Relaxed structures: K2AgCuTe2

In K2AgCuTe2, one Ag atom in 4 was replaced by Hg or Pb. All runs used one cell of 24 atoms, in which the atoms and the lattice relaxed.

K2AgCuTe2 (P-6m2), relaxed in LDA (CP2K):
{"group": "P-6m2", "cell": {"a": 4.557, "c": 9.444}, "sites": [["Ag", "1a", 0, 0, 0], ["Cu", "1d", "1/3", "2/3", 0.5], ["K", "2i", "2/3", "1/3", 0.2516], ["Te", "1b", 0, 0, 0.5], ["Te", "1c", "1/3", "2/3", 0]]}

Hg substituting for Ag in K2AgCuTe2 (P-6m2), 1 in 4, relaxed in r2SCAN (our DFT code):
{"group": "P-6m2", "cell": {"a": 9.403, "c": 9.745}, "sites": [["Ag", "3j", 0.5024, 0.0049, 0], ["Cu", "1f", "2/3", "1/3", 0.5], ["Cu", "3k", 0.1665, 0.333, 0.5], ["Hg", "1a", 0, 0, 0], ["K", "2h", "1/3", "2/3", 0.2587], ["K", "6n", 0.334, 0.167, 0.2544], ["Te", "1b", 0, 0, 0.5], ["Te", "1e", "2/3", "1/3", 0], ["Te", "3j", 0.1739, 0.3478, 0], ["Te", "3k", 0.5003, 0.0007, 0.5]]}

Hg substituting for Ag in K2AgCuTe2 (P-6m2), 1 in 4, relaxed in PBEsol (our DFT code):
{"group": "P-6m2", "cell": {"a": 9.279, "c": 9.729}, "sites": [["Ag", "3j", 0.5024, 0.0048, 0], ["Cu", "1f", "2/3", "1/3", 0.5], ["Cu", "3k", 0.1665, 0.3331, 0.5], ["Hg", "1a", 0, 0, 0], ["K", "2h", "1/3", "2/3", 0.2588], ["K", "6n", 0.3348, 0.1674, 0.2554], ["Te", "1b", 0, 0, 0.5], ["Te", "1e", "2/3", "1/3", 0], ["Te", "3j", 0.1735, 0.347, 0], ["Te", "3k", 0.5002, 0.0005, 0.5]]}

Hg substituting for Ag in K2AgCuTe2 (P-6m2), 1 in 4, relaxed in LDA (CP2K):
{"group": "P-6m2", "cell": {"a": 9.235, "c": 9.37}, "sites": [["Ag", "3j", 0.5023, 0.0045, 0], ["Cu", "1f", "2/3", "1/3", 0.5], ["Cu", "3k", 0.1666, 0.3332, 0.5], ["Hg", "1a", 0, 0, 0], ["K", "2h", "1/3", "2/3", 0.2592], ["K", "6n", 0.3344, 0.1672, 0.2547], ["Te", "1b", 0, 0, 0.5], ["Te", "1e", "2/3", "1/3", 0], ["Te", "3j", 0.1732, 0.3465, 0], ["Te", "3k", 0.5003, 0.0006, 0.5]]}

Pb substituting for Ag in K2AgCuTe2 (P-6m2), 1 in 4, spin-polarized, relaxed in r2SCAN (our DFT code):
{"group": "P3m1", "cell": {"a": 9.342, "c": 10.14}, "sites": [["Ag", "3d", 0.5027, 0.0053, 0.9989], ["Cu", "1c", "2/3", "1/3", 0.5008], ["Cu", "3d", 0.1659, 0.3318, 0.5008], ["K", "1b", "1/3", "2/3", 0.2741], ["K", "1b", "1/3", "2/3", 0.7574], ["K", "3d", 0.334, 0.167, 0.2584], ["K", "3d", 0.3403, 0.1702, 0.7328], ["Pb", "1a", 0, 0, 0.9445], ["Te", "1a", 0, 0, 0.495], ["Te", "1c", "2/3", "1/3", 0.9678], ["Te", "3d", 0.0005, 0.5003, 0.5031], ["Te", "3d", 0.175, 0.35, 0.038]]}

Pb substituting for Ag in K2AgCuTe2 (P-6m2), 1 in 4, spin-polarized, relaxed in PBEsol (our DFT code):
{"group": "P3m1", "cell": {"a": 9.172, "c": 10.221}, "sites": [["Ag", "3d", 0.5023, 0.0047, 0.0024], ["Cu", "1c", "2/3", "1/3", 0.4995], ["Cu", "3d", 0.1661, 0.3322, 0.501], ["K", "1b", "1/3", "2/3", 0.2741], ["K", "1b", "1/3", "2/3", 0.76], ["K", "3d", 0.3347, 0.1673, 0.261], ["K", "3d", 0.3437, 0.1719, 0.7289], ["Pb", "1a", 0, 0, 0.9326], ["Te", "1a", 0, 0, 0.4973], ["Te", "1c", "2/3", "1/3", 0.9579], ["Te", "3d", 0.0011, 0.5005, 0.5022], ["Te", "3d", 0.1718, 0.3437, 0.0426]]}

Pb substituting for Ag in K2AgCuTe2 (P-6m2), 1 in 4, spin-polarized, relaxed in LDA (CP2K):
{"group": "P3m1", "cell": {"a": 9.109, "c": 9.887}, "sites": [["Ag", "3d", 0.5011, 0.0023, 0.0004], ["Cu", "1c", "2/3", "1/3", 0.5003], ["Cu", "3d", 0.1661, 0.3322, 0.5005], ["K", "1b", "1/3", "2/3", 0.2745], ["K", "1b", "1/3", "2/3", 0.7614], ["K", "3d", 0.3389, 0.1694, 0.2605], ["K", "3d", 0.3435, 0.1717, 0.7298], ["Pb", "1a", 0, 0, 0.9288], ["Te", "1a", 0, 0, 0.495], ["Te", "1c", "2/3", "1/3", 0.9583], ["Te", "3d", 0.0014, 0.5007, 0.5027], ["Te", "3d", 0.1695, 0.3391, 0.0451]]}
